Relaxed structures: InGa5BAs7

In InGa5BAs7, every As atom was replaced by N, P or Sb. Each began in the structure of InGa5BAs7, and the atoms and the lattice relaxed within its symmetry.

InGa5BN7 (R3m), unstable to distortion according to a learned potential, relaxed in PBEsol (VASP):
{"group": "R3m", "cell": {"a": 3.151, "c": 54.421}, "sites": [["B", "3a", 0, 0, 0.1485], ["Ga", "3a", 0, 0, 0.2843], ["Ga", "3a", 0, 0, 0.5697], ["Ga", "3a", 0, 0, 0.7136], ["Ga", "3a", 0, 0, 0.8551], ["Ga", "3a", 0, 0, 0.999], ["In", "3a", 0, 0, 0.4331], ["N", "3a", 0, 0, 0.0343], ["N", "3a", 0, 0, 0.176], ["N", "3a", 0, 0, 0.3197], ["N", "3a", 0, 0, 0.4728], ["N", "3a", 0, 0, 0.6051], ["N", "3a", 0, 0, 0.7484], ["N", "3a", 0, 0, 0.8904]]}

InGa5BP7 (R3m), relaxed in PBEsol (VASP):
{"group": "R3m", "cell": {"a": 3.8, "c": 65.745}, "sites": [["B", "3a", 0, 0, 0.1465], ["Ga", "3a", 0, 0, 0.2846], ["Ga", "3a", 0, 0, 0.5699], ["Ga", "3a", 0, 0, 0.7138], ["Ga", "3a", 0, 0, 0.8553], ["Ga", "3a", 0, 0, 0.9992], ["In", "3a", 0, 0, 0.4325], ["P", "3a", 0, 0, 0.0349], ["P", "3a", 0, 0, 0.1762], ["P", "3a", 0, 0, 0.3202], ["P", "3a", 0, 0, 0.471], ["P", "3a", 0, 0, 0.6056], ["P", "3a", 0, 0, 0.7493], ["P", "3a", 0, 0, 0.8909]]}

InGa5BSb7 (R3m), relaxed in PBEsol (VASP):
{"group": "R3m", "cell": {"a": 4.274, "c": 73.909}, "sites": [["B", "3a", 0, 0, 0.8544], ["Ga", "3a", 0, 0, 0.0006], ["Ga", "3a", 0, 0, 0.1447], ["Ga", "3a", 0, 0, 0.2859], ["Ga", "3a", 0, 0, 0.43], ["Ga", "3a", 0, 0, 0.7153], ["In", "3a", 0, 0, 0.5677], ["Sb", "3a", 0, 0, 0.109], ["Sb", "3a", 0, 0, 0.2504], ["Sb", "3a", 0, 0, 0.3943], ["Sb", "3a", 0, 0, 0.5297], ["Sb", "3a", 0, 0, 0.6796], ["Sb", "3a", 0, 0, 0.8236], ["Sb", "3a", 0, 0, 0.9649]]}

InGa5BP7 (R3m), held on the lattice of InGa5BAs7, relaxed in r2SCAN (VASP):
{"group": "R3m", "cell": {"a": 3.972, "c": 68.531}, "sites": [["B", "3a", 0, 0, 0.1472], ["Ga", "3a", 0, 0, 0.2845], ["Ga", "3a", 0, 0, 0.5699], ["Ga", "3a", 0, 0, 0.7139], ["Ga", "3a", 0, 0, 0.8552], ["Ga", "3a", 0, 0, 0.9992], ["In", "3a", 0, 0, 0.4318], ["P", "3a", 0, 0, 0.035], ["P", "3a", 0, 0, 0.1763], ["P", "3a", 0, 0, 0.3203], ["P", "3a", 0, 0, 0.4707], ["P", "3a", 0, 0, 0.6056], ["P", "3a", 0, 0, 0.7494], ["P", "3a", 0, 0, 0.891]]}

InGa5BP7 (R3m), held on the lattice of InGa5BAs7, relaxed in PBEsol (VASP):
{"group": "R3m", "cell": {"a": 3.962, "c": 68.468}, "sites": [["B", "3a", 0, 0, 0.853], ["Ga", "3a", 0, 0, 0.0008], ["Ga", "3a", 0, 0, 0.1449], ["Ga", "3a", 0, 0, 0.286], ["Ga", "3a", 0, 0, 0.4302], ["Ga", "3a", 0, 0, 0.7155], ["In", "3a", 0, 0, 0.568], ["P", "3a", 0, 0, 0.1092], ["P", "3a", 0, 0, 0.2504], ["P", "3a", 0, 0, 0.3944], ["P", "3a", 0, 0, 0.5291], ["P", "3a", 0, 0, 0.6797], ["P", "3a", 0, 0, 0.8239], ["P", "3a", 0, 0, 0.9649]]}
